Relaxed structures: Nb2CN

One point defect at a time was put into Nb2CN: N vacancy; Nb vacancy; C interstitial. The perfect cell has 32 atoms. Its lattice was held, and the atoms relaxed.

A neutral N vacancy in Nb2CN (Imm2), 32-atom cell, relaxed in PBE:
{"group": "Fmm2", "cell": {"a": 11.473, "b": 12.032, "c": 10.426}, "sites": [["C", "8b", 0.25, 0.25, 0.1637], ["C", "8c", 0, 0.1235, 0.4123], ["C", "8c", 0, 0.1252, 0.9165], ["C", "8d", 0.2472, 0, 0.1653], ["N", "4a", 0, 0, 0.6684], ["N", "8c", 0, 0.2497, 0.1677], ["N", "16e", 0.2496, 0.1254, 0.9193], ["Nb", "8d", 0.1246, 0, 0.8336], ["Nb", "8d", 0.1264, 0, 0.3365], ["Nb", "16e", 0.1242, 0.2498, 0.3329], ["Nb", "16e", 0.1254, 0.1241, 0.5833], ["Nb", "16e", 0.1275, 0.1283, 0.0824]]}

A neutral Nb vacancy in Nb2CN (Imm2), 32-atom cell, relaxed in PBE:
31
Lattice="0 -5.7366 -5.2131 0 -5.7366 5.2131 -6.0158 0 5.2131" pbc="T T T"
N -0.163 -5.81 -3.375
Nb -0.036 -4.308 -1.775
C -4.512 -5.755 -1.017
C -1.511 -5.7 -0.885
N -1.504 -8.645 -0.837
N -1.504 -2.909 -0.837
Nb -1.501 -7.179 0.84
Nb -1.507 -1.442 0.84
Nb -1.471 -10.036 0.917
Nb -4.512 -7.059 0.876
Nb -1.537 -4.299 0.917
C -3.027 -8.6 1.688
C -0.13 -8.556 1.813
N -2.845 -5.81 1.838
C -2.878 -2.82 1.813
Nb -2.972 -4.308 3.438
Nb -3.045 -10.045 3.463
Nb -6.001 -7.167 3.474
Nb -3.023 -7.167 3.474
Nb -3.035 -1.426 3.489
N -4.512 -8.55 4.237
C -4.512 -5.739 4.321
C -1.497 -5.7 4.328
N -4.512 -2.853 4.382
Nb -4.512 -7.276 6.065
Nb -4.512 -4.291 6.076
C -5.997 -2.863 6.902
N -6.002 -5.746 6.957
N -3.022 -5.746 6.957
Nb -5.989 -7.163 8.702
Nb -5.979 -4.308 8.676

A neutral C interstitial in Nb2CN (Imm2), 32-atom cell, relaxed in PBE:
{"group": "Fmm2", "cell": {"a": 11.473, "b": 12.032, "c": 10.426}, "sites": [["C", "4a", 0, 0, 0.7236], ["C", "8b", 0.25, 0.25, 0.4187], ["C", "8c", 0, 0.1173, 0.6681], ["C", "8c", 0, 0.1274, 0.1685], ["C", "8d", 0.2474, 0, 0.9146], ["N", "4a", 0, 0, 0.4188], ["N", "4a", 0, 0, 0.9349], ["N", "8c", 0, 0.2496, 0.923], ["N", "16e", 0.249, 0.1247, 0.1705], ["Nb", "8d", 0.1235, 0, 0.0881], ["Nb", "8d", 0.1327, 0, 0.574], ["Nb", "16e", 0.1249, 0.1261, 0.3346], ["Nb", "16e", 0.1256, 0.2479, 0.5866], ["Nb", "16e", 0.1259, 0.1261, 0.8394]]}
